Relaxed structures: CsLiHgF6

In CsLiHgF6, every Hg atom was replaced by Zn or Cd. Each began in the structure of CsLiHgF6, and the atoms and the lattice relaxed within its symmetry.

CsLiHgF6 (P312), relaxed in PBEsol+D3(BJ) (GPAW):
{"group": "P312", "cell": {"a": 5.398, "c": 6.377}, "sites": [["Cs", "1a", 0, 0, 0], ["F", "6l", 0.0094, 0.3841, 0.6842], ["Hg", "1f", "2/3", "1/3", 0.5], ["Li", "1d", "1/3", "2/3", 0.5]]}

CsLiHgF6 (P312), relaxed in MS0 (VASP):
{"group": "P312", "cell": {"a": 5.447, "c": 6.561}, "sites": [["Cs", "1a", 0, 0, 0], ["F", "6l", 0.0125, 0.3894, 0.678], ["Hg", "1f", "2/3", "1/3", 0.5], ["Li", "1d", "1/3", "2/3", 0.5]]}

CsLiHgF6 (P312), relaxed in r2SCAN+D3(BJ)-ATM (our DFT code):
{"group": "P312", "cell": {"a": 5.392, "c": 6.581}, "sites": [["Cs", "1a", 0, 0, 0], ["F", "6l", 0.0095, 0.3843, 0.6767], ["Hg", "1f", "2/3", "1/3", 0.5], ["Li", "1d", "1/3", "2/3", 0.5]]}

CsLiHgF6 (P312), relaxed in HSE06 (our DFT code):
{"group": "P312", "cell": {"a": 5.485, "c": 6.593}, "sites": [["Cs", "1a", 0, 0, 0], ["F", "6l", 0.003, 0.3841, 0.6753], ["Hg", "1f", "2/3", "1/3", 0.5], ["Li", "1d", "1/3", "2/3", 0.5]]}

CsLiHgF6 (P312), relaxed in LDA (SIESTA):
{"group": "P312", "cell": {"a": 5.3, "c": 6.32}, "sites": [["Cs", "1a", 0, 0, 0], ["F", "6l", 0.0178, 0.3892, 0.6854], ["Hg", "1f", "2/3", "1/3", 0.5], ["Li", "1d", "1/3", "2/3", 0.5]]}

CsLiZnF6 (P312), relaxed in PBEsol (our DFT code) (doubtful: two programs disagree under PBEsol):
{"group": "P312", "cell": {"a": 5.229, "c": 6.167}, "sites": [["Cs", "1a", 0, 0, 0], ["F", "6l", 0.3907, 0.0159, 0.6756], ["Li", "1d", "1/3", "2/3", 0.5], ["Zn", "1f", "2/3", "1/3", 0.5]]}

CsLiZnF6 (P312), relaxed in PBEsol+D3(BJ) (GPAW):
{"group": "P312", "cell": {"a": 5.182, "c": 5.99}, "sites": [["Cs", "1a", 0, 0, 0], ["F", "6l", 0.3864, 0.0144, 0.6813], ["Li", "1d", "1/3", "2/3", 0.5], ["Zn", "1f", "2/3", "1/3", 0.5]]}

CsLiZnF6 (P312), relaxed in r2SCAN+D3(BJ)-ATM (our DFT code):
{"group": "P312", "cell": {"a": 5.147, "c": 6.367}, "sites": [["Cs", "1a", 0, 0, 0], ["F", "6l", 0.39, 0.0148, 0.6705], ["Li", "1d", "1/3", "2/3", 0.5], ["Zn", "1f", "2/3", "1/3", 0.5]]}

CsLiZnF6 (P312), relaxed in HSE06 (our DFT code):
{"group": "P312", "cell": {"a": 5.265, "c": 6.371}, "sites": [["Cs", "1a", 0, 0, 0], ["F", "6l", 0.3983, 0.0168, 0.6714], ["Li", "1d", "1/3", "2/3", 0.5], ["Zn", "1f", "2/3", "1/3", 0.5]]}

CsLiZnF6 (P312), relaxed in LDA (SIESTA) (doubtful: it relaxed to a cell whose proportions differ from the given one's by over 8%):
{"group": "P312", "cell": {"a": 5.111, "c": 5.759}, "sites": [["Cs", "1a", 0, 0, 0], ["F", "6l", 0.3765, 0.007, 0.6859], ["Li", "1d", "1/3", "2/3", 0.5], ["Zn", "1f", "2/3", "1/3", 0.5]]}

CsLiCdF6 (P312), relaxed in PBEsol (our DFT code) (doubtful: two programs disagree under PBEsol):
{"group": "P312", "cell": {"a": 5.41, "c": 6.39}, "sites": [["Cd", "1f", "2/3", "1/3", 0.5], ["Cs", "1a", 0, 0, 0], ["F", "6l", 0.0063, 0.3891, 0.6819], ["Li", "1d", "1/3", "2/3", 0.5]]}

CsLiCdF6 (P312), relaxed in PBEsol+D3(BJ) (GPAW):
{"group": "P312", "cell": {"a": 5.337, "c": 6.293}, "sites": [["Cd", "1f", "2/3", "1/3", 0.5], ["Cs", "1a", 0, 0, 0], ["F", "6l", 0.0065, 0.3855, 0.6852], ["Li", "1d", "1/3", "2/3", 0.5]]}

CsLiCdF6 (P312), relaxed in MS0 (VASP):
{"group": "P312", "cell": {"a": 5.404, "c": 6.522}, "sites": [["Cd", "1f", "2/3", "1/3", 0.5], ["Cs", "1a", 0, 0, 0], ["F", "6l", 0.0129, 0.3975, 0.6801], ["Li", "1d", "1/3", "2/3", 0.5]]}

CsLiCdF6 (P312), relaxed in r2SCAN+D3(BJ)-ATM (our DFT code):
{"group": "P312", "cell": {"a": 5.345, "c": 6.526}, "sites": [["Cd", "1f", "2/3", "1/3", 0.5], ["Cs", "1a", 0, 0, 0], ["F", "6l", 0.0093, 0.3902, 0.6786], ["Li", "1d", "1/3", "2/3", 0.5]]}

CsLiCdF6 (P312), relaxed in HSE06 (our DFT code):
{"group": "P312", "cell": {"a": 5.446, "c": 6.544}, "sites": [["Cd", "1f", "2/3", "1/3", 0.5], ["Cs", "1a", 0, 0, 0], ["F", "6l", 0.0039, 0.3918, 0.6777], ["Li", "1d", "1/3", "2/3", 0.5]]}

CsLiCdF6 (P312), relaxed in LDA (SIESTA):
{"group": "P312", "cell": {"a": 5.26, "c": 6.165}, "sites": [["Cd", "1f", "2/3", "1/3", 0.5], ["Cs", "1a", 0, 0, 0], ["F", "6l", 0.0165, 0.3888, 0.6885], ["Li", "1d", "1/3", "2/3", 0.5]]}

CsLiZnF6 (P312), held on the lattice of CsLiHgF6, relaxed in r2SCAN (our DFT code):
{"group": "P312", "cell": {"a": 5.419, "c": 6.601}, "sites": [["Cs", "1a", 0, 0, 0], ["F", "6l", 0.4003, 0.0258, 0.663], ["Li", "1d", "1/3", "2/3", 0.5], ["Zn", "1f", "2/3", "1/3", 0.5]]}

CsLiZnF6 (P312), held on the lattice of CsLiHgF6, relaxed in PBEsol (our DFT code):
{"group": "P312", "cell": {"a": 5.455, "c": 6.488}, "sites": [["Cs", "1a", 0, 0, 0], ["F", "6l", 0.4015, 0.0252, 0.6666], ["Li", "1d", "1/3", "2/3", 0.5], ["Zn", "1f", "2/3", "1/3", 0.5]]}

CsLiZnF6 (P312), held on the lattice of CsLiHgF6, relaxed in PBEsol+D3(BJ) (GPAW):
{"group": "P312", "cell": {"a": 5.398, "c": 6.378}, "sites": [["Cs", "1a", 0, 0, 0], ["F", "6l", 0.398, 0.0227, 0.6704], ["Li", "1d", "1/3", "2/3", 0.5], ["Zn", "1f", "2/3", "1/3", 0.5]]}

CsLiZnF6 (P312), held on the lattice of CsLiHgF6, relaxed in r2SCAN+D3(BJ)-ATM (our DFT code):
{"group": "P312", "cell": {"a": 5.392, "c": 6.581}, "sites": [["Cs", "1a", 0, 0, 0], ["F", "6l", 0.3995, 0.0247, 0.6637], ["Li", "1d", "1/3", "2/3", 0.5], ["Zn", "1f", "2/3", "1/3", 0.5]]}

CsLiZnF6 (P312), held on the lattice of CsLiHgF6, relaxed in HSE06 (our DFT code):
{"group": "P312", "cell": {"a": 5.486, "c": 6.595}, "sites": [["Cs", "1a", 0, 0, 0], ["F", "6l", 0.407, 0.0249, 0.6649], ["Li", "1d", "1/3", "2/3", 0.5], ["Zn", "1f", "2/3", "1/3", 0.5]]}

CsLiZnF6 (P312), held on the lattice of CsLiHgF6, relaxed in LDA (SIESTA):
{"group": "P312", "cell": {"a": 5.3, "c": 6.321}, "sites": [["Cs", "1a", 0, 0, 0], ["F", "6l", 0.3935, 0.0156, 0.672], ["Li", "1d", "1/3", "2/3", 0.5], ["Zn", "1f", "2/3", "1/3", 0.5]]}
